Relaxed structures: Cd6SSe5

In Cd6SSe5, one Se atom in 15 (site 4 of 5) was replaced by Br or Te. All runs used one cell of 36 atoms, in which the atoms and the lattice relaxed.

Br substituting for Se (site 4 of 5) in Cd6SSe5 (Cm), 1 in 15, relaxed in PBE (Quantum ESPRESSO):
36
Lattice="-8.1057 6.5652 0.0028 8.1057 6.5652 -0.0028 2.7628 0 -10.0651" pbc="T T T"
Cd 7.159 4.377 -9.401
Cd -1.007 6.57 -9.406
Cd 7.099 8.749 -9.409
Cd 3.393 10.942 -8.956
Cd 3.358 2.18 -8.921
Cd 3.358 6.574 -8.921
Se 3.14 4.377 -7.382
Se -4.954 6.554 -7.397
Se 3.152 8.765 -7.399
S -0.591 2.171 -6.848
S -0.591 6.583 -6.848
S -0.592 10.942 -6.839
Cd 0.645 4.377 -6.427
Cd 8.826 6.551 -6.225
Cd 0.72 8.768 -6.223
Cd -2.903 6.576 -5.656
Cd 5.203 8.743 -5.659
Cd 5.215 4.377 -5.648
Se -3.143 4.377 -4.116
Se 4.983 6.562 -4.092
Se -3.123 8.757 -4.089
Br 1.162 4.377 -3.519
Se -6.947 6.556 -3.545
Se 1.158 8.763 -3.548
Cd 2.575 10.942 -2.829
Cd 2.704 1.984 -2.739
Cd 2.704 6.77 -2.739
Cd 6.923 6.548 -2.228
Cd -1.183 8.771 -2.225
Cd -1.432 4.377 -2.103
Se -1.397 2.161 -0.659
Se -1.397 6.592 -0.659
Se -1.38 10.942 -0.67
Se -5.101 4.377 -0.149
Se 2.983 6.547 -0.1
Se -5.123 8.772 -0.097

Te substituting for Se (site 4 of 5) in Cd6SSe5 (Cm), 1 in 15, relaxed in PBE (Quantum ESPRESSO):
36
Lattice="-8.0804 6.5582 0.0027 8.0804 6.5582 -0.0027 2.7539 0 -10.039" pbc="T T T"
Cd 7.096 4.372 -9.389
Cd -1.017 6.564 -9.375
Cd 7.064 8.739 -9.378
Cd 3.345 2.178 -8.932
Cd 3.345 6.566 -8.932
Cd 3.341 10.93 -8.916
Se 3.153 4.372 -7.408
Se -4.95 6.559 -7.372
Se 3.13 8.744 -7.375
S -0.591 2.176 -6.84
S -0.591 6.569 -6.84
S -0.586 10.93 -6.829
Cd 0.696 4.372 -6.287
Cd 8.781 6.556 -6.18
Cd 0.7 8.747 -6.178
Cd 5.181 4.372 -5.633
Cd -2.888 6.544 -5.634
Cd 5.193 8.759 -5.637
Se -3.159 4.372 -4.08
Se 5.009 6.573 -4.095
Se -3.071 8.73 -4.092
Te 1.177 4.372 -3.504
Se -6.905 6.543 -3.518
Se 1.176 8.76 -3.52
Cd 2.668 2.086 -2.788
Cd 2.668 6.659 -2.788
Cd 2.556 10.93 -2.805
Cd 6.914 6.563 -2.21
Cd -1.167 8.739 -2.207
Cd -1.306 4.372 -2.148
Se -1.395 10.93 -0.677
Se -1.425 2.166 -0.648
Se -1.425 6.578 -0.648
Se -5.113 4.372 -0.128
Se 2.979 6.561 -0.116
Se -5.101 8.742 -0.113
